Relaxed structures: CaLaGaSi

In CaLaGaSi, a fraction x of the Ga atoms was replaced by Al. Every composition used one cell of 12 atoms with 3 of these sites, and the atoms and the lattice relaxed.

Ca3La3AlGa2Si3 (C2), relaxed in PBEsol:
{"group": "C2", "cell": {"a": 9.271, "b": 11.148, "c": 6.044, "beta": 103.3}, "sites": [["Al", "2b", 0, 0.5957, 0.5], ["Ca", "2a", 0, 0.6687, 0], ["Ca", "4c", 0.1638, 0.1679, 0.3322], ["Ga", "4c", 0.1682, 0.0985, 0.8346], ["La", "2b", 0, 0.8906, 0.5], ["La", "4c", 0.1685, 0.3864, 0.8343], ["Si", "2a", 0, 0.9605, 0], ["Si", "4c", 0.1663, 0.4586, 0.332]]}

Ca3La3AlGa2Si3 (C2), relaxed in HSE06:
{"group": "C2", "cell": {"a": 9.39, "b": 11.235, "c": 6.14, "beta": 102.83}, "sites": [["Al", "2b", 0, 0.5946, 0.5], ["Ca", "2a", 0, 0.6676, 0], ["Ca", "4c", 0.1646, 0.1673, 0.3321], ["Ga", "4c", 0.1677, 0.098, 0.8339], ["La", "2b", 0, 0.8917, 0.5], ["La", "4c", 0.1683, 0.3883, 0.8346], ["Si", "2a", 0, 0.96, 0], ["Si", "4c", 0.1663, 0.4586, 0.3327]]}

Ca3La3Al2GaSi3 (C2), relaxed in PBEsol:
{"group": "C2", "cell": {"a": 9.293, "b": 11.211, "c": 6.058, "beta": 103.29}, "sites": [["Al", "4c", 0.1646, 0.4289, 0.8317], ["Ca", "2a", 0, 0.0018, 0], ["Ca", "4c", 0.1699, 0.503, 0.3345], ["Ga", "2b", 0, 0.9318, 0.5], ["La", "2b", 0, 0.2186, 0.5], ["La", "4c", 0.1648, 0.7228, 0.8324], ["Si", "2a", 0, 0.2907, 0], ["Si", "4c", 0.1672, 0.793, 0.3346]]}

Ca3La3Al2GaSi3 (C2), relaxed in HSE06:
{"group": "C2", "cell": {"a": 9.405, "b": 11.294, "c": 6.152, "beta": 102.77}, "sites": [["Al", "4c", 0.1653, 0.428, 0.8326], ["Ca", "2a", 0, 0.0013, 0], ["Ca", "4c", 0.169, 0.5019, 0.3346], ["Ga", "2b", 0, 0.9314, 0.5], ["La", "2b", 0, 0.2207, 0.5], ["La", "4c", 0.165, 0.7241, 0.832], ["Si", "2a", 0, 0.2912, 0], ["Si", "4c", 0.1671, 0.7929, 0.3338]]}

CaLaAlSi (Amm2), relaxed in r2SCAN:
{"group": "Amm2", "cell": {"a": 4.12, "b": 4.6, "c": 11.351}, "sites": [["Al", "2b", 0.5, 0, 0.4284], ["Ca", "2a", 0, 0, 0.0017], ["La", "2b", 0.5, 0, 0.7231], ["Si", "2a", 0, 0, 0.2929]]}

CaLaAlSi (started in Amm2), relaxed in PBEsol:
{"group": "C2", "cell": {"a": 4.5, "b": 11.277, "c": 4.076, "beta": 90.01}, "sites": [["Al", "2b", 0, 0.4288, 0.5], ["Ca", "2a", 0, 0.0038, 0], ["La", "2b", 0, 0.7216, 0.5], ["Si", "2a", 0, 0.292, 0]]}

CaLaAlSi (Amm2), relaxed in HSE06:
{"group": "Amm2", "cell": {"a": 4.112, "b": 4.59, "c": 11.355}, "sites": [["Al", "2b", 0.5, 0, 0.4281], ["Ca", "2a", 0, 0, 0.0027], ["La", "2b", 0.5, 0, 0.723], ["Si", "2a", 0, 0, 0.2923]]}
